Relaxed structures: TiTaNb2N4

Biaxial strain was applied to TiTaNb2N4 in the (0001) plane. Positive strain is tensile. The atoms and the rest of the lattice relaxed, so that the only stress is the imposed one.

TiTaNb2N4 (P3m1), relaxed in r2SCAN+D3(BJ):
{"group": "P3m1", "cell": {"a": 2.946, "c": 10.901}, "sites": [["N", "1c", "2/3", "1/3", 0.0037], ["N", "1c", "2/3", "1/3", 0.254], ["N", "1c", "2/3", "1/3", 0.4947], ["N", "1c", "2/3", "1/3", 0.7476], ["Nb", "1a", 0, 0, 0.8747], ["Nb", "1b", "1/3", "2/3", 0.6185], ["Ta", "1b", "1/3", "2/3", 0.1316], ["Ti", "1a", 0, 0, 0.3753]]}

TiTaNb2N4 (P3m1), -3% biaxial strain in the (0001) plane, relaxed in r2SCAN:
{"group": "P3m1", "cell": {"a": 2.869, "c": 11.101}, "sites": [["N", "1c", "2/3", "1/3", 0.0037], ["N", "1c", "2/3", "1/3", 0.2549], ["N", "1c", "2/3", "1/3", 0.494], ["N", "1c", "2/3", "1/3", 0.7474], ["Nb", "1a", 0, 0, 0.8748], ["Nb", "1b", "1/3", "2/3", 0.6183], ["Ta", "1b", "1/3", "2/3", 0.1317], ["Ti", "1a", 0, 0, 0.3751]]}

TiTaNb2N4 (P3m1), -3% biaxial strain in the (0001) plane, relaxed in PBEsol:
{"group": "P3m1", "cell": {"a": 2.858, "c": 10.994}, "sites": [["N", "1c", "2/3", "1/3", 0.0032], ["N", "1c", "2/3", "1/3", 0.2551], ["N", "1c", "2/3", "1/3", 0.4944], ["N", "1c", "2/3", "1/3", 0.7474], ["Nb", "1a", 0, 0, 0.8746], ["Nb", "1b", "1/3", "2/3", 0.6185], ["Ta", "1b", "1/3", "2/3", 0.1315], ["Ti", "1a", 0, 0, 0.3753]]}

TiTaNb2N4 (P3m1), -3% biaxial strain in the (0001) plane, relaxed in r2SCAN+D3(BJ):
{"group": "P3m1", "cell": {"a": 2.858, "c": 11.061}, "sites": [["N", "1c", "2/3", "1/3", 0.0037], ["N", "1c", "2/3", "1/3", 0.2551], ["N", "1c", "2/3", "1/3", 0.4939], ["N", "1c", "2/3", "1/3", 0.7474], ["Nb", "1a", 0, 0, 0.8747], ["Nb", "1b", "1/3", "2/3", 0.6183], ["Ta", "1b", "1/3", "2/3", 0.1317], ["Ti", "1a", 0, 0, 0.3752]]}

TiTaNb2N4 (P3m1), -1.5% biaxial strain in the (0001) plane, relaxed in r2SCAN:
{"group": "P3m1", "cell": {"a": 2.913, "c": 11.02}, "sites": [["N", "1c", "2/3", "1/3", 0.0037], ["N", "1c", "2/3", "1/3", 0.2544], ["N", "1c", "2/3", "1/3", 0.4944], ["N", "1c", "2/3", "1/3", 0.7476], ["Nb", "1a", 0, 0, 0.8747], ["Nb", "1b", "1/3", "2/3", 0.6185], ["Ta", "1b", "1/3", "2/3", 0.1316], ["Ti", "1a", 0, 0, 0.3752]]}

TiTaNb2N4 (P3m1), -1.5% biaxial strain in the (0001) plane, relaxed in PBEsol:
{"group": "P3m1", "cell": {"a": 2.902, "c": 10.905}, "sites": [["N", "1c", "2/3", "1/3", 0.0032], ["N", "1c", "2/3", "1/3", 0.2545], ["N", "1c", "2/3", "1/3", 0.4947], ["N", "1c", "2/3", "1/3", 0.7475], ["Nb", "1a", 0, 0, 0.8745], ["Nb", "1b", "1/3", "2/3", 0.6186], ["Ta", "1b", "1/3", "2/3", 0.1314], ["Ti", "1a", 0, 0, 0.3754]]}

TiTaNb2N4 (P3m1), -1.5% biaxial strain in the (0001) plane, relaxed in r2SCAN+D3(BJ):
{"group": "P3m1", "cell": {"a": 2.902, "c": 10.98}, "sites": [["N", "1c", "2/3", "1/3", 0.0036], ["N", "1c", "2/3", "1/3", 0.2546], ["N", "1c", "2/3", "1/3", 0.4943], ["N", "1c", "2/3", "1/3", 0.7475], ["Nb", "1a", 0, 0, 0.8747], ["Nb", "1b", "1/3", "2/3", 0.6184], ["Ta", "1b", "1/3", "2/3", 0.1316], ["Ti", "1a", 0, 0, 0.3752]]}

TiTaNb2N4 (P3m1), +1.5% biaxial strain in the (0001) plane, relaxed in r2SCAN:
{"group": "P3m1", "cell": {"a": 3.002, "c": 10.867}, "sites": [["N", "1c", "2/3", "1/3", 0.0038], ["N", "1c", "2/3", "1/3", 0.2532], ["N", "1c", "2/3", "1/3", 0.4952], ["N", "1c", "2/3", "1/3", 0.7477], ["Nb", "1a", 0, 0, 0.8747], ["Nb", "1b", "1/3", "2/3", 0.6185], ["Ta", "1b", "1/3", "2/3", 0.1315], ["Ti", "1a", 0, 0, 0.3753]]}

TiTaNb2N4 (P3m1), +1.5% biaxial strain in the (0001) plane, relaxed in PBEsol:
{"group": "P3m1", "cell": {"a": 2.99, "c": 10.742}, "sites": [["N", "1c", "2/3", "1/3", 0.0033], ["N", "1c", "2/3", "1/3", 0.2533], ["N", "1c", "2/3", "1/3", 0.4956], ["N", "1c", "2/3", "1/3", 0.7477], ["Nb", "1a", 0, 0, 0.8745], ["Nb", "1b", "1/3", "2/3", 0.6188], ["Ta", "1b", "1/3", "2/3", 0.1313], ["Ti", "1a", 0, 0, 0.3756]]}

TiTaNb2N4 (P3m1), +1.5% biaxial strain in the (0001) plane, relaxed in r2SCAN+D3(BJ):
{"group": "P3m1", "cell": {"a": 2.991, "c": 10.825}, "sites": [["N", "1c", "2/3", "1/3", 0.0038], ["N", "1c", "2/3", "1/3", 0.2535], ["N", "1c", "2/3", "1/3", 0.4951], ["N", "1c", "2/3", "1/3", 0.7476], ["Nb", "1a", 0, 0, 0.8746], ["Nb", "1b", "1/3", "2/3", 0.6185], ["Ta", "1b", "1/3", "2/3", 0.1316], ["Ti", "1a", 0, 0, 0.3754]]}

TiTaNb2N4 (P3m1), +3% biaxial strain in the (0001) plane, relaxed in r2SCAN:
{"group": "P3m1", "cell": {"a": 3.046, "c": 10.794}, "sites": [["N", "1c", "2/3", "1/3", 0.0039], ["N", "1c", "2/3", "1/3", 0.2526], ["N", "1c", "2/3", "1/3", 0.4956], ["N", "1c", "2/3", "1/3", 0.7478], ["Nb", "1a", 0, 0, 0.8746], ["Nb", "1b", "1/3", "2/3", 0.6184], ["Ta", "1b", "1/3", "2/3", 0.1316], ["Ti", "1a", 0, 0, 0.3754]]}

TiTaNb2N4 (P3m1), +3% biaxial strain in the (0001) plane, relaxed in PBEsol:
{"group": "P3m1", "cell": {"a": 3.034, "c": 10.667}, "sites": [["N", "1c", "2/3", "1/3", 0.0033], ["N", "1c", "2/3", "1/3", 0.2527], ["N", "1c", "2/3", "1/3", 0.496], ["N", "1c", "2/3", "1/3", 0.7479], ["Nb", "1a", 0, 0, 0.8745], ["Nb", "1b", "1/3", "2/3", 0.6187], ["Ta", "1b", "1/3", "2/3", 0.1314], ["Ti", "1a", 0, 0, 0.3756]]}

TiTaNb2N4 (P3m1), +3% biaxial strain in the (0001) plane, relaxed in r2SCAN+D3(BJ):
{"group": "P3m1", "cell": {"a": 3.035, "c": 10.752}, "sites": [["N", "1c", "2/3", "1/3", 0.0039], ["N", "1c", "2/3", "1/3", 0.2529], ["N", "1c", "2/3", "1/3", 0.4954], ["N", "1c", "2/3", "1/3", 0.7477], ["Nb", "1a", 0, 0, 0.8746], ["Nb", "1b", "1/3", "2/3", 0.6184], ["Ta", "1b", "1/3", "2/3", 0.1316], ["Ti", "1a", 0, 0, 0.3754]]}

TiTaNb2N4 (P3m1), +3% biaxial strain in the (0001) plane, other dimensions held, relaxed in r2SCAN:
{"group": "P3m1", "cell": {"a": 3.046, "c": 10.943}, "sites": [["N", "1c", "2/3", "1/3", 0.0039], ["N", "1c", "2/3", "1/3", 0.2524], ["N", "1c", "2/3", "1/3", 0.4958], ["N", "1c", "2/3", "1/3", 0.7479], ["Nb", "1a", 0, 0, 0.8746], ["Nb", "1b", "1/3", "2/3", 0.6186], ["Ta", "1b", "1/3", "2/3", 0.1315], ["Ti", "1a", 0, 0, 0.3754]]}

TiTaNb2N4 (P3m1), +3% biaxial strain in the (0001) plane, other dimensions held, relaxed in PBEsol:
{"group": "P3m1", "cell": {"a": 3.034, "c": 10.82}, "sites": [["N", "1c", "2/3", "1/3", 0.0033], ["N", "1c", "2/3", "1/3", 0.2525], ["N", "1c", "2/3", "1/3", 0.4962], ["N", "1c", "2/3", "1/3", 0.7479], ["Nb", "1a", 0, 0, 0.8745], ["Nb", "1b", "1/3", "2/3", 0.6188], ["Ta", "1b", "1/3", "2/3", 0.1312], ["Ti", "1a", 0, 0, 0.3756]]}

TiTaNb2N4 (P3m1), +3% biaxial strain in the (0001) plane, other dimensions held, relaxed in r2SCAN+D3(BJ):
{"group": "P3m1", "cell": {"a": 3.035, "c": 10.901}, "sites": [["N", "1c", "2/3", "1/3", 0.0039], ["N", "1c", "2/3", "1/3", 0.2526], ["N", "1c", "2/3", "1/3", 0.4956], ["N", "1c", "2/3", "1/3", 0.7478], ["Nb", "1a", 0, 0, 0.8746], ["Nb", "1b", "1/3", "2/3", 0.6186], ["Ta", "1b", "1/3", "2/3", 0.1315], ["Ti", "1a", 0, 0, 0.3754]]}
